Relaxed structures: SnSi3CGe3

Films of SnSi3CGe3 with (11-20) faces were cut to different thicknesses. Each has the bulk's composition, and bare surfaces. Indices refer to the conventional cell of the ordered crystal (R3m). The in-plane lattice was held at the bulk's, and all atoms relaxed.

SnSi3CGe3 (R3m), relaxed in r2SCAN (our DFT code):
{"group": "R3m", "cell": {"a": 3.831, "c": 37.632}, "sites": [["C", "3a", 0, 0, 0.1937], ["Ge", "3a", 0, 0, 0.4382], ["Ge", "3a", 0, 0, 0.6858], ["Ge", "3a", 0, 0, 0.9335], ["Si", "3a", 0, 0, 0.244], ["Si", "3a", 0, 0, 0.7495], ["Si", "3a", 0, 0, 0.9969], ["Sn", "3a", 0, 0, 0.5085]]}

SnSi3CGe3 (R3m), relaxed in PBEsol (our DFT code):
{"group": "R3m", "cell": {"a": 3.824, "c": 37.601}, "sites": [["C", "3a", 0, 0, 0.8065], ["Ge", "3a", 0, 0, 0.0666], ["Ge", "3a", 0, 0, 0.3141], ["Ge", "3a", 0, 0, 0.5616], ["Si", "3a", 0, 0, 0.0031], ["Si", "3a", 0, 0, 0.2505], ["Si", "3a", 0, 0, 0.7562], ["Sn", "3a", 0, 0, 0.4913]]}

SnSi3CGe3 (R3m), relaxed in LDA (CP2K):
{"group": "R3m", "cell": {"a": 3.78, "c": 37.166}, "sites": [["C", "3a", 0, 0, 0.1934], ["Ge", "3a", 0, 0, 0.4385], ["Ge", "3a", 0, 0, 0.6859], ["Ge", "3a", 0, 0, 0.9334], ["Si", "3a", 0, 0, 0.2439], ["Si", "3a", 0, 0, 0.7496], ["Si", "3a", 0, 0, 0.9969], ["Sn", "3a", 0, 0, 0.5083]]}

The (11-20) surface of SnSi3CGe3 (R3m), 5.7 Å film, relaxed in r2SCAN (our DFT code):
24
Lattice="12.7378 -0.0023 0 -1.1511 6.5351 0 0 0 16.8238" pbc="T T F"
Ge 8.728 0.447 6.04
Ge 11.017 5.347 6.078
Ge 1.865 3.885 6.189
Sn 6.127 0.122 6.766
Si 3.12 1.919 6.83
C 4.896 1.873 6.799
Si -0.397 3.616 7.131
Si 8.816 5.163 7.051
Ge 2.33 0.226 8.412
Si 9.089 1.054 8.412
Ge 11.535 1.669 8.412
Sn 5.522 3.246 8.412
Ge 8.156 3.337 8.412
Si 2.613 4.742 8.412
C 4.431 5.214 8.412
Si 11.64 5.995 8.412
Si -0.397 3.616 9.693
Si 8.816 5.163 9.773
Si 3.12 1.919 9.994
C 4.896 1.873 10.025
Sn 6.127 0.122 10.058
Ge 1.865 3.885 10.635
Ge 11.017 5.347 10.746
Ge 8.728 0.447 10.784

The (11-20) surface of SnSi3CGe3 (R3m), 5.7 Å film, relaxed in PBEsol (our DFT code):
24
Lattice="12.7265 0.0001 0 -1.1488 6.5223 0 0 0 16.8238" pbc="T T F"
Ge 8.694 0.459 6.018
Ge 10.968 5.347 6.087
Ge 1.879 3.932 6.16
Sn 6.115 0.135 6.783
C 4.88 1.88 6.806
Si 3.096 1.961 6.895
Si 8.768 5.173 7.105
Si -0.367 3.636 7.158
Ge 2.334 0.202 8.412
Si 9.123 0.938 8.412
Ge 11.553 1.628 8.412
Sn 5.546 3.24 8.412
Ge 8.194 3.252 8.412
Si 2.636 4.698 8.412
C 4.449 5.2 8.412
Si 11.647 5.914 8.412
Si -0.367 3.636 9.666
Si 8.768 5.173 9.719
Si 3.096 1.961 9.929
Sn 6.115 0.135 10.041
C 4.88 1.88 10.018
Ge 1.879 3.932 10.663
Ge 10.968 5.347 10.736
Ge 8.694 0.459 10.806

The (11-20) surface of SnSi3CGe3 (R3m), 5.7 Å film, relaxed in LDA (CP2K):
24
Lattice="12.5805 0.0001 0 -1.1356 6.4474 0 0 0 16.8238" pbc="T T F"
Ge 8.595 0.467 6.052
Ge 10.866 5.294 6.109
Ge 1.862 3.872 6.199
Sn 6.053 0.112 6.802
C 4.826 1.826 6.867
Si 3.059 1.906 6.867
Si -0.372 3.579 7.148
Si 8.679 5.106 7.065
Ge 2.298 0.213 8.412
Si 9.005 0.997 8.412
Ge 11.411 1.635 8.412
Sn 5.487 3.202 8.412
Ge 8.08 3.267 8.412
Si 2.595 4.658 8.412
C 4.399 5.126 8.412
Si 11.494 5.889 8.412
Si -0.372 3.579 9.676
Si 8.679 5.106 9.758
Sn 6.053 0.112 10.022
C 4.826 1.826 9.957
Si 3.059 1.906 9.957
Ge 1.862 3.872 10.624
Ge 10.866 5.294 10.715
Ge 8.595 0.467 10.772

The (11-20) surface of SnSi3CGe3 (R3m), 7.6 Å film, relaxed in r2SCAN (our DFT code):
32
Lattice="12.7378 -0.0023 0 -1.1511 6.5351 0 0 0 18.7357" pbc="T T F"
Ge 8.674 0.485 6.004
Ge 11.097 5.399 6.04
Ge 1.967 3.876 6.146
Si -0.331 3.554 6.838
Si 8.827 5.177 6.838
Sn 6.146 0.094 6.947
C 4.881 1.822 6.924
Si 3.107 1.879 6.902
Si 9.24 1.45 8.214
Si 11.587 6.295 8.302
Ge 2.34 0.258 8.425
Ge 11.611 1.894 8.358
Sn 5.488 3.237 8.416
Ge 8.12 3.581 8.445
Si 2.52 4.81 8.367
C 4.364 5.182 8.464
Ge 8.696 0.313 10.291
C 4.939 1.914 10.272
Ge 1.764 3.526 10.31
Sn 4.912 6.505 10.32
Si 3.096 1.543 10.369
Si 12.163 3.028 10.434
Ge 11.036 5.161 10.377
Si 8.664 4.718 10.522
Sn 5.571 3.362 11.789
Si 2.532 5.147 11.834
C 4.305 5.09 11.811
Si 0.245 0.286 11.897
Si 9.402 1.909 11.897
Ge 2.542 0.609 12.589
Ge 11.672 2.132 12.696
Ge 8.098 3.752 12.731

The (11-20) surface of SnSi3CGe3 (R3m), 7.6 Å film, relaxed in PBEsol (our DFT code):
32
Lattice="12.7265 0.0001 0 -1.1488 6.5223 0 0 0 18.7357" pbc="T T F"
Ge 8.649 0.472 5.952
Ge 11.061 5.386 5.958
Ge 1.948 3.937 6.15
Sn 6.144 0.095 6.944
Si 3.067 1.927 6.943
Si -0.344 3.631 6.932
Si 8.834 5.208 6.886
C 4.843 1.803 6.985
Si 9.233 1.396 8.169
Si 11.559 6.199 8.26
Ge 2.328 0.241 8.434
Ge 11.614 1.86 8.368
Sn 5.518 3.236 8.437
Si 2.554 4.793 8.381
Ge 8.157 3.559 8.467
C 4.393 5.175 8.475
Ge 8.731 0.298 10.268
C 4.968 1.913 10.261
Ge 1.754 3.503 10.302
Sn 4.944 6.497 10.299
Si 3.128 1.531 10.355
Ge 11.039 5.121 10.367
Si 12.134 2.938 10.476
Si 8.659 4.657 10.566
Si 0.23 0.37 11.804
Sn 5.57 3.356 11.791
C 4.268 5.064 11.751
Si 2.493 5.188 11.793
Si 9.408 1.947 11.85
Ge 2.523 0.676 12.585
Ge 11.636 2.125 12.778
Ge 8.075 3.733 12.784

The (11-20) surface of SnSi3CGe3 (R3m), 7.6 Å film, relaxed in LDA (CP2K):
32
Lattice="12.5805 0.0001 0 -1.1356 6.4474 0 0 0 18.7357" pbc="T T F"
Ge 8.539 0.481 6.009
Ge 10.944 5.349 6.03
Ge 1.941 3.877 6.189
Si 3.043 1.877 6.933
Si -0.339 3.56 6.905
Si 8.715 5.133 6.878
Sn 6.066 0.078 6.967
C 4.8 1.766 7.022
Si 9.122 1.397 8.201
Si 11.435 6.168 8.293
Ge 2.309 0.248 8.439
Ge 11.474 1.857 8.37
Sn 5.459 3.193 8.438
Si 2.517 4.741 8.391
Ge 8.046 3.526 8.461
C 4.344 5.106 8.481
Ge 8.613 0.303 10.275
Si 3.085 1.517 10.344
C 4.912 1.882 10.254
Ge 1.741 3.472 10.297
Sn 4.891 6.417 10.298
Si 12.003 2.944 10.442
Ge 10.907 5.081 10.366
Si 8.555 4.621 10.535
C 4.232 4.99 11.714
Si 0.229 0.336 11.831
Sn 5.499 3.301 11.768
Si 2.476 5.101 11.802
Si 9.282 1.909 11.858
Ge 2.509 0.653 12.546
Ge 11.511 2.125 12.706
Ge 7.971 3.704 12.727

The (11-20) surface of SnSi3CGe3 (R3m), 9.6 Å film, relaxed in r2SCAN (our DFT code):
40
Lattice="12.7378 -0.0023 0 -1.1511 6.5351 0 0 0 20.6475" pbc="T T F"
Ge 8.677 0.521 6.018
Ge 11.101 5.453 6.018
Ge 1.999 3.916 6.155
Si -0.314 3.626 6.823
Si 8.831 5.2 6.805
Si 3.14 1.909 6.882
Sn 6.15 0.087 6.958
C 4.903 1.826 6.954
Si 9.241 1.465 8.252
Ge 11.631 1.918 8.296
Ge 8.094 3.574 8.349
Si 11.612 6.33 8.277
Ge 2.362 0.281 8.398
Si 2.522 4.82 8.375
Sn 5.484 3.21 8.51
C 4.367 5.176 8.527
Ge 8.663 0.352 10.324
Si 3.091 1.601 10.324
C 4.947 1.951 10.324
Si -0.532 3.134 10.324
Ge 1.817 3.616 10.324
Si 8.685 4.802 10.324
Ge 11.023 5.213 10.324
Sn 4.854 6.457 10.324
Sn 5.484 3.21 12.137
C 4.367 5.176 12.121
Ge 2.362 0.281 12.25
Ge 8.094 3.574 12.298
Si 2.522 4.82 12.272
Si 9.241 1.465 12.395
Ge 11.631 1.918 12.352
Si 11.612 6.33 12.371
Sn 6.15 0.087 13.689
C 4.903 1.826 13.693
Si 3.14 1.909 13.765
Si -0.314 3.626 13.825
Si 8.831 5.2 13.843
Ge 1.999 3.916 14.493
Ge 8.677 0.521 14.629
Ge 11.101 5.453 14.629

The (11-20) surface of SnSi3CGe3 (R3m), 9.6 Å film, relaxed in PBEsol (our DFT code):
40
Lattice="12.7265 0.0001 0 -1.1488 6.5223 0 0 0 20.6475" pbc="T T F"
Ge 8.645 0.524 5.997
Ge 11.067 5.466 5.992
Ge 1.987 3.968 6.141
Si 8.819 5.228 6.849
Si 3.105 1.957 6.915
Si -0.321 3.685 6.885
Sn 6.136 0.076 6.958
C 4.87 1.806 6.99
Si 9.244 1.418 8.236
Ge 11.636 1.901 8.287
Ge 8.109 3.541 8.342
Si 11.608 6.278 8.264
Ge 2.369 0.273 8.417
Si 2.548 4.798 8.377
Sn 5.497 3.197 8.524
C 4.387 5.16 8.542
Ge 8.665 0.339 10.324
Si 3.107 1.606 10.324
C 4.961 1.94 10.324
Si -0.538 3.107 10.324
Ge 1.809 3.612 10.324
Si 8.67 4.765 10.324
Ge 11.005 5.19 10.324
Sn 4.867 6.444 10.324
Sn 5.497 3.197 12.124
C 4.387 5.16 12.106
Ge 2.369 0.273 12.231
Ge 8.109 3.541 12.305
Si 2.548 4.798 12.27
Si 9.244 1.418 12.412
Ge 11.636 1.901 12.36
Si 11.608 6.278 12.384
Sn 6.136 0.076 13.69
C 4.87 1.806 13.657
Si 3.105 1.957 13.732
Si -0.321 3.685 13.762
Si 8.819 5.228 13.799
Ge 1.987 3.968 14.507
Ge 8.645 0.524 14.65
Ge 11.067 5.466 14.655

The (11-20) surface of SnSi3CGe3 (R3m), 9.6 Å film, relaxed in LDA (CP2K):
40
Lattice="12.5805 0.0001 0 -1.1356 6.4474 0 0 0 20.6475" pbc="T T F"
Ge 8.53 0.523 6.045
Ge 10.941 5.414 6.045
Ge 1.978 3.921 6.196
Si 3.077 1.912 6.914
Si -0.318 3.633 6.885
Si 8.704 5.158 6.853
Sn 6.053 0.05 6.978
C 4.819 1.762 7.052
Si 9.13 1.414 8.259
Ge 11.497 1.894 8.306
Si 11.476 6.228 8.288
Ge 2.346 0.278 8.431
Ge 8.009 3.513 8.363
Si 2.516 4.746 8.406
Sn 5.444 3.156 8.54
C 4.341 5.094 8.563
Ge 8.564 0.341 10.324
Si 3.074 1.587 10.324
C 4.913 1.918 10.324
Si -0.535 3.081 10.324
Ge 1.79 3.568 10.324
Si 8.577 4.721 10.324
Ge 10.886 5.146 10.324
Sn 4.827 6.362 10.324
Sn 5.444 3.156 12.108
C 4.341 5.094 12.084
Ge 2.346 0.278 12.217
Si 2.516 4.746 12.242
Ge 11.497 1.894 12.342
Ge 8.009 3.513 12.285
Si 9.13 1.414 12.389
Si 11.476 6.228 12.36
C 4.819 1.762 13.596
Sn 6.053 0.05 13.67
Si 3.077 1.912 13.733
Si -0.318 3.633 13.762
Si 8.704 5.158 13.794
Ge 1.978 3.921 14.451
Ge 8.53 0.523 14.602
Ge 10.941 5.414 14.603
